Computed properties of LuTiTaO6 (P-31c)

This crystal was modelled from LaTiTaO6 (P-31c) by replacing La by Lu.

Method
HSE06: hybrid DFT (VASP), gave the structure
r2SCAN: meta-GGA DFT (VASP), relaxed for itself
PBEsol+U: local-orbital DFT (SIESTA; U = 3 eV on Ti 3d), at the HSE06 geometry

Computing times, on virtual CPUs of a shared Intel Xeon server
Method | k-points | One run
HSE06 (VASP) | 4×4×2 | not given
r2SCAN (VASP) | 5×5×2 | not given
PBEsol+U (SIESTA) | 5×5×2 | 2.6 min on 4 CPUs
MN15 (VASP) | 3×3×1 | not given
HSE06+BSE (VASP) | 5×5×2 | not given
One run is the wall time to compute the 18-atom cell from scratch, at fixed geometry with those k-points, plus any analysis of its bands, orbitals and charges, which differs between methods. Semilocal runs correct the energies, forces and stresses of HSE06 (VASP) for a coarse k-mesh, and a single run's time leaves them out. The time of a method with +BSE in its name includes its semilocal bands and screening, but not the run whose gap it borrows.

The HSE06 k-mesh is coarse, which can put its gap about 0.1 eV off.

Structure
The crystal is trigonal (P-31c). Its primitive cell in fractional coordinates:
a, b, c = 5.146, 5.146, 9.549 Å; α, β, γ = 90°, 90°, 120°
O 0.0036 0.3595 0.1389
O 0.9964 0.6405 0.8611
O 0.6405 0.6441 0.1389
O 0.3595 0.3559 0.8611
O 0.3559 0.9964 0.1389
O 0.6441 0.0036 0.8611
O 0.6405 0.9964 0.3611
O 0.3595 0.0036 0.6389
O 0.3559 0.3595 0.3611
O 0.6441 0.6405 0.6389
O 0.0036 0.6441 0.3611
O 0.9964 0.3559 0.6389
Ti 0.3333 0.6667 0.25
Ti 0.6667 0.3333 0.75
Lu 0 0 0
Lu 0 0 0.5
Ta 0.6667 0.3333 0.25
Ta 0.3333 0.6667 0.75

Properties
Property | HSE06 | r2SCAN | PBEsol+U
Band gap (eV) | 5.01 | 3.69 | 3.56
Formation energy (eV/atom) | −3.325 | −3.464 | n/a
Volume per atom (Å³) | 12.17 | 12.15 | n/a
Harmonic-mean electron mass (m_e) | n/a | 1.731 | n/a

In HSE06 the gap is indirect; the valence edge is mainly O p; the conduction edge is mainly Ti d. MN15 typically makes a semiconductor's gap 1.1 eV too wide. The hybrid MN15 in the program VASP disagrees on the band gap, giving 6.85 eV. mBJ in the program VASP has no result, as it failed a test of convergence.

Stability
At 0 K, PBEsol in the program VASP finds a vibration that is very soft or unstable.